Hexagonal Sr6RhSb2 from first principles

The starting structure is a calculated one from the Alexandria database (agm002320934).

Structure relaxed by r2SCAN in our DFT code. Also run on that structure: the hybrid HSE06 (our DFT code). Relaxed separately: PBEsol (our DFT code) and the machine-learned potential PET-OMAD-S.

Computing times, on virtual CPUs of a shared AMD EPYC server
Method | k-points | One run
r2SCAN (our DFT code) | 4×4×6 | 54 s on 1 CPU
r2SCAN (VASP) | 4×4×6 | not given
PBEsol (our DFT code) | 4×4×6 | 28 s on 1 CPU
r2SCAN+SOC (our DFT code) | 4×4×6 | 85 s on 2 CPUs
MS-B86bl (VASP) | 4×4×6 | not given
HSE06 (our DFT code) | 4×4×6 | 73 s on 4 CPUs
HSE03 (our DFT code) | 4×4×6 | 92 s on 4 CPUs
PET-OMAD-S | n/a | under 1 s on 1 CPU
PBEsol+DMFT (w2dynamics) | 8×4×4 | not given
One run is the wall time to compute the 9-atom cell from scratch, at fixed geometry with those k-points, plus any analysis of its bands, orbitals and charges, which differs between methods. DMFT's k-points and times are for primitive cells, which can have fewer atoms, and one run covers its bands and all the iterations of its loop.

HSE06 tends to make a metal's bands too wide and its moments too large, so a GGA is often nearer to measurement. The density of states is a broadened average over interpolated bands, and can be 20% or more from the value at the Fermi level itself.

The crystal is hexagonal, P-62m (No. 189), with a = 8.778 Å, c = 4.725 Å. Its sites are Sr 3f (0, 0.4119, 0), 3g (0, 0.7577, 1/2); Rh 1a (0, 0, 0); Sb 2d (1/3, 2/3, 1/2).

At 0 K, PBEsol finds no imaginary vibration at the zone centre.

Property | r2SCAN | HSE06 | PBEsol | PET-OMAD-S
Formation energy (eV/atom) | −0.732 | n/a | −0.617 | −0.633
Volume per atom (Å³) | 35.04 | n/a | 33.58 | 33.44
Bulk modulus (GPa) | n/a | n/a | 33 | 32
Density of states at E_F (states/eV per atom) | 0.75 | 0.65 | 0.84 | n/a
Shear modulus (GPa) | n/a | n/a | 16 | 19
Debye temperature from elasticity (K) | n/a | n/a | 186 | 202
Highest phonon at Γ (cm⁻¹) | n/a | n/a | 153 | 152

It has no band gap in r2SCAN. It has none in HSE06 or HSE03 either. Dynamical mean-field theory (PBEsol+DMFT in w2dynamics; U = 4.5 eV and J = 0.67 eV on Rh d; a static U of 2 eV on Sb p) describes the paramagnet at 600 K. Such results depend on U and J, and some true Mott insulators stay metals. The paramagnet is a Fermi liquid. It has a mass enhancement of 1.0 and no large unscreened d moment.